Relaxed structures: Cd2GeAs4

In Cd2GeAs4, one Cd atom in 8 was replaced by Na, Hf or Ta. All runs used one cell of 28 atoms, in which the atoms and the lattice relaxed.

Na substituting for Cd in Cd2GeAs4 (Pnma), 1 in 8, relaxed in r2SCAN:
28
Lattice="7.2788 0.0602 0.018 0.0616 7.4585 -0.039 0.0313 -0.066 12.8668" pbc="T T T"
As 6.588 5.541 0.34
As 4.491 1.907 1.011
Ge 4.269 5.644 0.99
Na 0.629 0.116 1.593
Cd 0.733 3.589 1.674
As 3.382 3.708 2.232
As 3.391 0.13 2.274
As 7.037 0.058 4.241
As 7.052 3.666 4.223
Cd 4.401 3.608 4.73
Cd 4.41 0.092 4.756
Ge 0.653 5.558 5.431
As 0.837 1.787 5.454
As 3.018 5.588 6.002
As 4.345 1.858 6.862
Ge 6.696 1.888 7.494
As 6.52 5.63 7.472
Cd 2.967 3.837 8.101
Cd 3.024 7.333 8.105
As 0.334 3.766 8.662
As 0.373 7.361 8.682
As 3.968 3.78 10.58
As 4.064 7.359 10.589
Cd 6.593 3.845 11.121
Cd 6.725 7.34 11.25
Ge 3.09 1.847 11.817
As 2.878 5.594 11.804
As 0.736 1.908 12.354

Na substituting for Cd in Cd2GeAs4 (Pnma), 1 in 8, relaxed in PBEsol:
28
Lattice="7.142 0.0697 0.0296 0.0705 7.4239 -0.0488 0.0514 -0.0829 12.8169" pbc="T T T"
As 6.501 5.503 0.349
As 4.471 1.905 0.983
Ge 4.177 5.626 1.002
Na 0.554 0.166 1.583
Cd 0.715 3.537 1.681
As 3.327 3.667 2.232
As 3.307 0.178 2.266
As 6.914 0.079 4.241
As 6.927 3.612 4.224
Cd 4.311 0.149 4.729
Cd 4.306 3.525 4.719
Ge 0.645 5.516 5.398
As 0.906 1.759 5.453
As 3.022 5.567 5.933
As 4.238 1.832 6.877
As 6.356 5.615 7.439
Ge 6.6 1.879 7.488
Cd 2.966 3.876 8.057
Cd 3.029 7.228 8.081
As 0.361 3.772 8.615
As 0.405 7.294 8.647
As 3.91 3.778 10.53
As 4.033 7.275 10.551
Cd 6.501 3.866 11.054
Cd 6.664 7.26 11.212
Ge 3.063 1.824 11.759
As 2.785 5.558 11.777
As 0.7 1.904 12.286

Hf substituting for Cd in Cd2GeAs4 (Pnma), 1 in 8, relaxed in r2SCAN:
28
Lattice="7.0827 0.238 -0.0588 0.2518 7.4583 0.0245 -0.105 0.0408 12.9118" pbc="T T T"
As 6.556 5.858 0.562
Ge 4.11 5.623 1.027
As 4.55 1.687 1.13
Hf 0.215 0.393 1.495
Cd 0.763 3.545 1.819
As 3.42 3.597 2.224
As 3.1 7.528 2.207
As 6.654 0.432 4.068
As 6.87 3.97 4.219
Cd 3.995 0.325 4.648
Cd 4.261 3.731 4.749
As 0.823 1.855 5.439
Ge 0.67 5.708 5.443
As 3.029 5.754 5.977
As 4.198 2.01 6.875
Ge 6.538 2.166 7.458
As 6.39 6.017 7.478
Cd 2.966 4.002 8.131
Cd 3.225 7.402 8.139
As 0.363 3.906 8.684
As 0.595 7.454 8.767
As 3.968 3.919 10.644
As 4.141 7.424 10.649
Cd 6.549 4.264 11.172
Cd 6.787 7.541 11.223
As 2.785 5.731 11.786
Ge 3.187 1.942 11.877
As 0.752 1.996 12.422

Hf substituting for Cd in Cd2GeAs4 (Pnma), 1 in 8, relaxed in PBEsol:
28
Lattice="6.9873 0.2784 -0.043 0.2923 7.4133 0.0132 -0.0749 0.0197 12.806" pbc="T T T"
As 6.511 5.835 0.582
Ge 4.07 5.615 1.046
As 4.539 1.685 1.105
Hf 0.219 0.383 1.463
Cd 0.772 3.472 1.794
As 2.816 0.145 2.188
As 3.393 3.571 2.223
As 6.556 0.476 4.022
As 6.802 3.925 4.188
Cd 3.931 0.416 4.628
Cd 4.22 3.647 4.726
As 0.896 1.792 5.393
Ge 0.679 5.657 5.369
As 3.058 5.738 5.863
As 4.136 2.003 6.883
Ge 6.497 2.187 7.423
As 6.29 6.048 7.422
Cd 2.972 4.066 8.054
Cd 3.284 7.283 8.074
As 0.396 3.914 8.605
As 0.673 7.376 8.701
As 3.953 3.944 10.544
As 4.182 7.345 10.562
Cd 6.507 4.307 11.082
Cd 6.811 7.473 11.159
As 2.745 5.731 11.718
Ge 3.195 1.944 11.755
As 0.764 1.98 12.291

Ta substituting for Cd in Cd2GeAs4 (Pnma), 1 in 8, relaxed in r2SCAN:
28
Lattice="6.9695 0.2635 -0.0788 0.2775 7.4479 0.0506 -0.1366 0.0828 12.907" pbc="T T T"
As 6.458 5.928 0.663
As 4.599 1.648 1.146
Ge 4.005 5.619 1.055
Ta 0.17 0.422 1.453
Cd 0.659 3.42 1.879
As 3.362 3.554 2.191
As 2.968 7.527 2.214
As 6.518 0.535 3.95
As 6.745 4.089 4.255
Cd 3.884 0.37 4.602
Cd 4.14 3.77 4.714
As 0.81 1.907 5.402
Ge 0.659 5.806 5.443
As 3.004 5.796 6
As 4.113 2.058 6.841
Ge 6.44 2.227 7.425
As 6.277 6.1 7.468
Cd 2.945 4.04 8.144
Cd 3.222 7.445 8.15
As 0.351 3.947 8.68
As 0.605 7.483 8.796
As 3.932 3.926 10.665
As 4.091 7.439 10.667
Cd 6.505 4.334 11.193
Cd 6.741 7.512 11.256
As 2.716 5.736 11.768
Ge 3.173 1.957 11.918
As 0.732 1.968 12.415

Ta substituting for Cd in Cd2GeAs4 (Pnma), 1 in 8, relaxed in PBEsol:
28
Lattice="6.8728 0.2993 -0.065 0.3135 7.4085 0.0488 -0.1097 0.0783 12.815" pbc="T T T"
As 6.417 5.892 0.69
As 4.564 1.641 1.128
Ge 3.966 5.603 1.074
Ta 0.179 0.402 1.415
Cd 0.656 3.348 1.87
As 2.66 0.139 2.164
As 3.32 3.525 2.196
As 6.419 0.6 3.895
As 6.676 4.078 4.24
Cd 3.815 0.459 4.584
Cd 4.101 3.7 4.697
As 0.875 1.867 5.362
Ge 0.67 5.793 5.382
As 3.033 5.786 5.912
As 4.05 2.057 6.846
Ge 6.395 2.255 7.398
As 6.181 6.146 7.424
Cd 2.942 4.099 8.081
Cd 3.285 7.342 8.106
As 0.373 3.966 8.622
As 0.685 7.423 8.749
As 3.91 3.956 10.578
As 4.124 7.389 10.607
Cd 6.455 4.396 11.129
Cd 6.759 7.46 11.205
As 2.672 5.748 11.711
Ge 3.161 1.974 11.814
As 0.726 1.965 12.301
